Relaxed structures: Nb2RhGa

Films of Nb2RhGa with (110) faces were cut to different thicknesses. Each has the bulk's composition, and bare surfaces. Indices refer to the conventional cell of the ordered crystal (Pmmm). On the tetragonal axes of the simpler crystal in which Ga and Rh aren't told apart, (110) is of the type {101}. The in-plane lattice was held at the bulk's, and all atoms relaxed.

The (110) surface of Nb2RhGa (Pmmm), 4.6 Å film, relaxed in PBEsol (GPAW):
8
Lattice="5.4108 0 0 0 4.9552 0 0 0 15.3137" pbc="T T F"
Ga 0 3.79 6.109
Rh 2.705 3.79 6.295
Nb 1.383 1.312 6.741
Nb 4.028 1.312 6.741
Nb 1.383 3.79 8.572
Nb 4.028 3.79 8.572
Rh 2.705 1.312 9.018
Ga 0 1.312 9.205

The (110) surface of Nb2RhGa (Pmmm), 6.9 Å film, relaxed in PBEsol (GPAW):
12
Lattice="5.4108 0 0 0 4.9552 0 0 0 17.6273" pbc="T T F"
Ga 0 3.396 6.228
Nb 1.393 0.923 6.577
Nb 4.018 0.923 6.577
Rh 2.705 3.465 6.574
Ga 0 1.75 8.814
Rh 2.705 1.75 8.814
Nb 1.362 4.227 8.814
Nb 4.048 4.227 8.814
Nb 1.393 2.576 11.05
Nb 4.018 2.576 11.05
Rh 2.705 0.034 11.053
Ga 0 0.103 11.4

The (110) surface of Nb2RhGa (Pmmm), 9.3 Å film, relaxed in PBEsol (GPAW):
16
Lattice="5.4108 0 0 0 4.9552 0 0 0 19.941" pbc="T T F"
Ga 0 3.458 6.174
Nb 1.383 0.986 6.569
Nb 4.028 0.986 6.569
Rh 2.705 3.503 6.572
Ga 0 1.743 8.838
Rh 2.705 1.731 8.825
Nb 1.367 4.206 8.797
Nb 4.044 4.206 8.797
Ga 0 0.153 11.103
Rh 2.705 0.165 11.116
Nb 1.367 2.645 11.144
Nb 4.044 2.645 11.144
Nb 1.383 0.911 13.372
Nb 4.028 0.911 13.372
Rh 2.705 3.348 13.369
Ga 0 3.394 13.767

The (110) surface of Nb2RhGa (Pmmm), 11.6 Å film, relaxed in PBEsol (GPAW):
20
Lattice="5.4108 0 0 0 4.9552 0 0 0 22.2547" pbc="T T F"
Ga 0 3.454 6.178
Nb 1.383 0.99 6.553
Nb 4.027 0.99 6.553
Rh 2.705 3.51 6.581
Rh 2.705 1.734 8.822
Ga 0 1.787 8.804
Nb 1.371 4.251 8.795
Nb 4.04 4.251 8.795
Ga 0 0.147 11.127
Rh 2.705 0.147 11.127
Nb 1.373 2.624 11.127
Nb 4.038 2.624 11.127
Rh 2.705 3.515 13.432
Nb 1.371 0.998 13.46
Nb 4.04 0.998 13.46
Ga 0 3.462 13.451
Rh 2.705 1.739 15.674
Nb 1.383 4.258 15.702
Nb 4.027 4.258 15.702
Ga 0 1.795 16.077
